Relaxed structures: Au

The outermost plane of Au on both faces of a (111) film of Au was replaced by Al, Ni or Ag. The film has 5 atoms in its cell. They relaxed, at the in-plane lattice that an earlier step gave it.

A (111) film of Au, about 12 Å thick, relaxed in vdW-DF-cx (Quantum ESPRESSO):
5
Lattice="2.9016 0 0 -1.4508 2.5128 0 0 0 22.4758" pbc="T T F"
Au 0 1.675 6.544
Au 1.451 0.838 8.907
Au 0 0 11.238
Au 0 1.675 13.568
Au 1.451 0.838 15.932

A (111) film of Au, about 12 Å thick, relaxed in BLYP (SIESTA):
5
Lattice="2.9016 0 0 -1.4508 2.5128 0 0 0 22.4758" pbc="T T F"
Au 0 1.675 5.895
Au 1.451 0.838 8.58
Au 0 0 11.238
Au 0 1.675 13.896
Au 1.451 0.838 16.581

A (111) film of Au, about 12 Å thick, with Al for the outermost Au, relaxed in PBEsol (GPAW) (doubtful):
5
Lattice="2.9016 0 0 -1.4508 2.5128 0 0 0 22.4335" pbc="T T F"
Al 0 1.675 6.6
Au 1.451 0.838 8.769
Au 0 0 11.217
Au 0 1.675 13.664
Al 1.451 0.838 15.834

A (111) film of Au, about 12 Å thick, with Al for the outermost Au, relaxed in BLYP (SIESTA):
5
Lattice="2.9016 0 0 -1.4508 2.5128 0 0 0 22.4335" pbc="T T F"
Al 0 1.675 6.159
Au 1.451 0.838 8.534
Au 0 0 11.217
Au 0 1.675 13.9
Al 1.451 0.838 16.275

A (111) film of Au, about 12 Å thick, with Ni for the outermost Au, spin-polarized, relaxed in PBEsol (GPAW) (doubtful):
5
Lattice="2.9016 0 0 -1.4508 2.5128 0 0 0 22.4335" pbc="T T F"
Ni 0 1.675 6.854
Au 1.451 0.838 8.848
Au 0 0 11.217
Au 0 1.675 13.586
Ni 1.451 0.838 15.58

A (111) film of Au, about 12 Å thick, with Ni for the outermost Au, spin-polarized, relaxed in BLYP (SIESTA):
5
Lattice="2.9016 0 0 -1.4508 2.5128 0 0 0 22.4335" pbc="T T F"
Ni 0 1.675 6.439
Au 1.451 0.838 8.579
Au 0 0 11.217
Au 0 1.675 13.854
Ni 1.451 0.838 15.995

A (111) film of Au, about 12 Å thick, with Ag for the outermost Au, relaxed in vdW-DF-cx (Quantum ESPRESSO):
5
Lattice="2.9016 0 0 -1.4508 2.5128 0 0 0 22.4335" pbc="T T F"
Ag 0 1.675 6.548
Au 1.451 0.838 8.867
Au 0 0 11.217
Au 0 1.675 13.567
Ag 1.451 0.838 15.885

A (111) film of Au, about 12 Å thick, with Ag for the outermost Au, relaxed in BLYP (SIESTA):
5
Lattice="2.9016 0 0 -1.4508 2.5128 0 0 0 22.4335" pbc="T T F"
Ag 0 1.675 5.872
Au 1.451 0.838 8.504
Au 0 0 11.217
Au 0 1.675 13.929
Ag 1.451 0.838 16.562
